Relaxed structures: TaSn2

Films of TaSn2 with (100) faces were cut to different thicknesses. Each has the bulk's composition, and bare surfaces. The in-plane lattice was held at the bulk's, and all atoms relaxed.

The (100) surface of TaSn2 (Fddd), 4.2 Å film, relaxed in r2SCAN:
18
Lattice="10.8087 0.003 0 -4.4728 8.754 0 0 0 15.8071" pbc="T T F"
Sn 6.87 0.616 6.274
Sn -0.534 8.141 6.274
Sn 3.919 3.015 6.586
Sn 2.417 5.742 6.586
Ta 1.01 3.255 6.856
Ta 5.326 5.502 6.856
Ta 2.249 1.149 7.904
Sn -0.728 1.424 7.904
Sn 6.913 3.532 7.904
Sn -0.578 5.225 7.904
Sn -3.745 7.33 7.904
Ta 4.087 7.608 7.904
Ta 7.579 1.092 8.951
Ta -1.243 7.665 8.951
Sn 4.74 1.409 9.221
Sn 1.596 7.348 9.221
Sn 1.811 3.551 9.533
Sn 4.525 5.205 9.533

The (100) surface of TaSn2 (Fddd), 4.2 Å film, relaxed in PBEsol:
18
Lattice="10.7363 0 0 -4.4452 8.7 0 0 0 15.8071" pbc="T T F"
Sn 6.777 0.651 6.33
Sn -0.486 8.049 6.33
Sn 3.931 2.975 6.581
Sn 2.36 5.725 6.581
Ta 1.014 3.224 6.822
Ta 5.277 5.476 6.822
Ta 2.233 1.141 7.904
Sn -0.726 1.421 7.904
Sn 6.925 3.538 7.904
Sn -0.634 5.162 7.904
Sn -3.719 7.279 7.904
Ta 4.058 7.559 7.904
Ta 7.529 1.067 8.985
Ta -1.238 7.633 8.985
Sn 4.714 1.442 9.226
Sn 1.577 7.258 9.226
Sn 1.793 3.589 9.478
Sn 4.498 5.111 9.478

The (100) surface of TaSn2 (Fddd), 5.6 Å film, relaxed in r2SCAN:
24
Lattice="10.8087 0.003 0 -4.4728 8.754 0 0 0 17.2107" pbc="T T F"
Sn 6.93 0.119 6.247
Sn -0.594 8.638 6.247
Sn 7.077 2.992 6.843
Sn -0.742 5.765 6.843
Sn 9.931 1.315 7.322
Sn -3.595 7.442 7.322
Sn 3.841 3.067 7.356
Sn 2.495 5.69 7.356
Ta 0.762 3.562 7.614
Ta 5.574 5.195 7.614
Ta 2.076 1.089 8.135
Ta 4.26 7.668 8.135
Ta 7.48 1.09 9.076
Ta -1.144 7.667 9.076
Ta 6.167 3.563 9.597
Ta 0.169 5.194 9.597
Sn 4.527 1.313 9.889
Sn -1.563 3.066 9.855
Sn 7.899 5.691 9.855
Sn 1.809 7.444 9.889
Sn 1.673 2.99 10.368
Sn 4.663 5.767 10.368
Sn 1.525 0.117 10.964
Sn 4.81 8.64 10.964

The (100) surface of TaSn2 (Fddd), 5.6 Å film, relaxed in PBEsol:
24
Lattice="10.7363 0 0 -4.4452 8.7 0 0 0 17.2107" pbc="T T F"
Sn 6.848 0.141 6.311
Sn -0.557 8.559 6.311
Sn 7.16 3.043 6.868
Sn -0.869 5.657 6.868
Sn 3.845 3.034 7.329
Sn 2.446 5.666 7.329
Sn 9.874 1.292 7.352
Sn -3.583 7.408 7.352
Ta 0.755 3.533 7.633
Ta 5.536 5.167 7.633
Ta 2.07 1.093 8.128
Ta 4.221 7.607 8.128
Ta 7.438 1.093 9.083
Ta -1.147 7.607 9.083
Ta 6.123 3.533 9.578
Ta 0.168 5.167 9.578
Sn 4.506 1.292 9.859
Sn -1.523 3.034 9.882
Sn 7.814 5.666 9.882
Sn 1.785 7.408 9.859
Sn 1.791 3.043 10.343
Sn 4.5 5.657 10.343
Sn 1.48 0.141 10.9
Sn 4.811 8.559 10.9

The (100) surface of TaSn2 (Fddd), 7.0 Å film, relaxed in r2SCAN:
30
Lattice="10.8087 0.003 0 -4.4728 8.754 0 0 0 18.6142" pbc="T T F"
Sn 6.891 0.586 6.379
Sn -0.555 8.171 6.379
Sn 3.862 2.993 6.577
Sn 2.474 5.764 6.577
Ta 0.961 3.336 6.658
Ta 5.375 5.421 6.658
Sn 9.957 1.358 7.237
Sn -3.621 7.399 7.237
Sn 7.082 3.454 7.743
Sn -0.746 5.303 7.743
Ta 2.165 1.102 7.883
Ta 4.171 7.655 7.883
Ta 7.639 1.143 9.307
Sn 4.706 1.369 9.307
Sn 1.228 3.387 9.307
Sn 5.108 5.37 9.307
Sn 1.63 7.388 9.307
Ta -1.303 7.614 9.307
Ta 6.411 3.271 10.732
Ta -0.075 5.486 10.732
Sn 1.624 0.664 10.872
Sn 4.712 8.092 10.872
Sn 9.171 2.895 11.377
Sn -2.835 5.862 11.377
Sn 3.884 3.004 12.037
Ta 1.03 3.201 11.956
Ta 5.306 5.556 11.956
Sn 2.452 5.753 12.037
Sn 6.749 0.863 12.235
Sn -0.413 7.894 12.235

The (100) surface of TaSn2 (Fddd), 7.0 Å film, relaxed in PBEsol:
30
Lattice="10.7363 0 0 -4.4452 8.7 0 0 0 18.6142" pbc="T T F"
Sn 6.806 0.585 6.447
Sn -0.515 8.115 6.447
Sn 3.878 2.943 6.587
Sn 2.413 5.757 6.587
Ta 0.997 3.304 6.666
Ta 5.294 5.396 6.666
Sn 9.908 1.393 7.436
Sn -3.617 7.307 7.436
Sn 7.052 3.47 7.756
Sn -0.761 5.23 7.756
Ta 2.143 1.102 7.911
Ta 4.148 7.598 7.911
Ta 7.582 1.131 9.307
Sn 4.663 1.38 9.307
Sn 1.357 3.436 9.307
Sn 4.934 5.264 9.307
Sn 1.628 7.32 9.307
Ta -1.291 7.569 9.307
Ta 6.366 3.259 10.704
Ta -0.074 5.441 10.704
Sn 1.57 0.669 10.858
Sn 4.721 8.031 10.858
Sn 9.157 2.863 11.178
Sn -2.866 5.837 11.178
Ta 1.039 3.221 11.948
Ta 5.252 5.479 11.948
Sn 3.857 2.932 12.027
Sn 2.434 5.768 12.027
Sn 6.685 0.823 12.167
Sn -0.394 7.877 12.167

The (100) surface of TaSn2 (Fddd), 8.4 Å film, relaxed in r2SCAN:
36
Lattice="10.8087 0.003 0 -4.4728 8.754 0 0 0 20.0178" pbc="T T F"
Sn 6.864 0.528 6.393
Sn 3.853 2.988 6.422
Sn 2.483 5.769 6.422
Sn -0.528 8.229 6.393
Ta 0.969 3.335 6.656
Ta 5.366 5.422 6.656
Sn 9.985 1.393 7.43
Sn -3.649 7.363 7.43
Sn 6.99 3.455 7.774
Sn -0.654 5.302 7.774
Ta 2.174 1.198 7.892
Ta 4.162 7.559 7.892
Ta 7.614 1.149 9.271
Sn 4.672 1.43 9.275
Sn 1.616 3.594 9.35
Sn 4.72 5.163 9.35
Sn 1.664 7.327 9.275
Ta -1.278 7.608 9.271
Sn 1.552 0.785 10.668
Sn -1.504 2.948 10.743
Ta 6.363 3.232 10.746
Ta -0.027 5.525 10.746
Sn 7.84 5.809 10.743
Sn 4.784 7.972 10.668
Ta 0.994 3.18 12.126
Ta 5.342 5.577 12.126
Sn 6.987 0.927 12.243
Sn -0.651 7.83 12.243
Sn 3.991 2.988 12.588
Sn 2.345 5.769 12.588
Ta 2.198 1.043 13.362
Ta 4.137 7.713 13.362
Sn -0.685 1.391 13.596
Sn 7.112 3.854 13.625
Sn -0.776 4.903 13.625
Sn 7.021 7.366 13.596

The (100) surface of TaSn2 (Fddd), 8.4 Å film, relaxed in PBEsol:
36
Lattice="10.7363 0 0 -4.4452 8.7 0 0 0 20.0178" pbc="T T F"
Sn 6.779 0.529 6.469
Sn 3.871 2.941 6.489
Sn 2.42 5.759 6.489
Sn -0.488 8.171 6.469
Ta 0.998 3.302 6.669
Ta 5.293 5.398 6.669
Sn 9.933 1.415 7.575
Sn -3.642 7.285 7.575
Sn 6.948 3.491 7.829
Sn -0.657 5.209 7.829
Ta 2.145 1.185 7.909
Ta 4.146 7.515 7.909
Ta 7.551 1.133 9.277
Sn 4.611 1.423 9.343
Sn 1.68 7.277 9.343
Ta -1.26 7.567 9.277
Sn 1.738 3.614 9.368
Sn 4.553 5.086 9.368
Sn 1.407 0.736 10.649
Sn 4.884 7.964 10.649
Sn -1.465 2.927 10.675
Ta 6.33 3.217 10.74
Ta -0.039 5.483 10.74
Sn 7.756 5.773 10.675
Ta 1 3.165 12.108
Ta 5.291 5.535 12.108
Sn 6.934 0.859 12.189
Sn -0.643 7.841 12.189
Sn 3.948 2.935 12.443
Sn 2.343 5.765 12.443
Ta 2.148 1.048 13.349
Ta 4.143 7.652 13.349
Sn 10.011 1.409 13.529
Sn 7.103 3.821 13.548
Sn -0.812 4.879 13.548
Sn -3.72 7.291 13.529

The (100) surface of TaSn2 (Fddd), 8.4 Å film, relaxed in r2SCAN+D3(BJ)-ATM:
36
Lattice="10.77 0.0008 0 -4.4585 8.726 0 0 0 20.0178" pbc="T T F"
Sn 6.837 0.535 6.403
Sn 3.85 2.969 6.427
Sn 2.461 5.758 6.427
Sn -0.526 8.192 6.403
Ta 0.969 3.323 6.652
Ta 5.343 5.404 6.652
Sn 9.95 1.394 7.459
Sn -3.639 7.333 7.459
Sn 6.957 3.456 7.795
Sn -0.645 5.271 7.795
Ta 2.165 1.198 7.894
Ta 4.147 7.529 7.894
Ta 7.585 1.14 9.274
Sn 4.646 1.424 9.297
Sn 1.665 7.303 9.297
Ta -1.273 7.587 9.274
Sn 1.663 3.598 9.355
Sn 4.648 5.129 9.355
Sn 1.492 0.766 10.662
Sn -1.49 2.94 10.72
Ta 6.341 3.224 10.744
Ta -0.029 5.503 10.744
Sn 7.802 5.787 10.72
Sn 4.819 7.961 10.662
Ta 0.991 3.166 12.123
Ta 5.321 5.561 12.123
Sn 6.969 0.908 12.223
Sn -0.658 7.819 12.223
Sn 3.976 2.97 12.559
Sn 2.336 5.756 12.559
Ta 2.187 1.041 13.366
Ta 4.125 7.686 13.366
Sn -0.695 1.395 13.591
Sn 7.088 3.829 13.614
Sn -0.777 4.898 13.614
Sn 7.006 7.332 13.591
